Relaxed structures: YScIn2N4

A uniaxial stress strained YScIn2N4 along [010]. Positive strain is tensile. Indices refer to the conventional cell of the ordered crystal (Fmmm). The atoms and the rest of the lattice relaxed, so that the only stress is the imposed one.

YScIn2N4 (Fmmm), -1.5% uniaxial strain along [010], relaxed in PBE (VASP):
{"group": "Fmmm", "cell": {"a": 6.693, "b": 9.4, "c": 13.279}, "sites": [["In", "8e", 0.25, 0.25, 0], ["In", "8i", 0, 0, 0.1241], ["N", "8d", 0.25, 0, 0.25], ["N", "8g", 0.2471, 0, 0.5], ["N", "16m", 0, 0.2404, 0.3766], ["Sc", "8i", 0, 0, 0.3773], ["Y", "8f", 0.25, 0.25, 0.25]]}

YScIn2N4 (Fmmm), +1.5% uniaxial strain along [010], relaxed in PBE (VASP):
{"group": "Fmmm", "cell": {"a": 6.638, "b": 9.686, "c": 13.166}, "sites": [["In", "8e", 0.25, 0.25, 0], ["In", "8i", 0, 0, 0.1238], ["N", "8d", 0.25, 0, 0.25], ["N", "8g", 0.2483, 0, 0.5], ["N", "16m", 0, 0.2379, 0.3767], ["Sc", "8i", 0, 0, 0.3769], ["Y", "8f", 0.25, 0.25, 0.25]]}

YScIn2N4 (Fmmm), +3% uniaxial strain along [010], relaxed in PBE (VASP):
{"group": "Fmmm", "cell": {"a": 6.614, "b": 9.829, "c": 13.117}, "sites": [["In", "8e", 0.25, 0.25, 0], ["In", "8i", 0, 0, 0.1237], ["N", "8d", 0.25, 0, 0.25], ["N", "8g", 0.2487, 0, 0.5], ["N", "16m", 0, 0.2365, 0.3768], ["Sc", "8i", 0, 0, 0.3767], ["Y", "8f", 0.25, 0.25, 0.25]]}

YScIn2N4 (Fmmm), +3% uniaxial strain along [010], other dimensions held, relaxed in PBE (VASP):
{"group": "Fmmm", "cell": {"a": 6.664, "b": 9.829, "c": 13.22}, "sites": [["In", "8e", 0.25, 0.25, 0], ["In", "8i", 0, 0, 0.1235], ["N", "8d", 0.25, 0, 0.25], ["N", "8g", 0.249, 0, 0.5], ["N", "16m", 0, 0.2366, 0.3767], ["Sc", "8i", 0, 0, 0.3766], ["Y", "8f", 0.25, 0.25, 0.25]]}
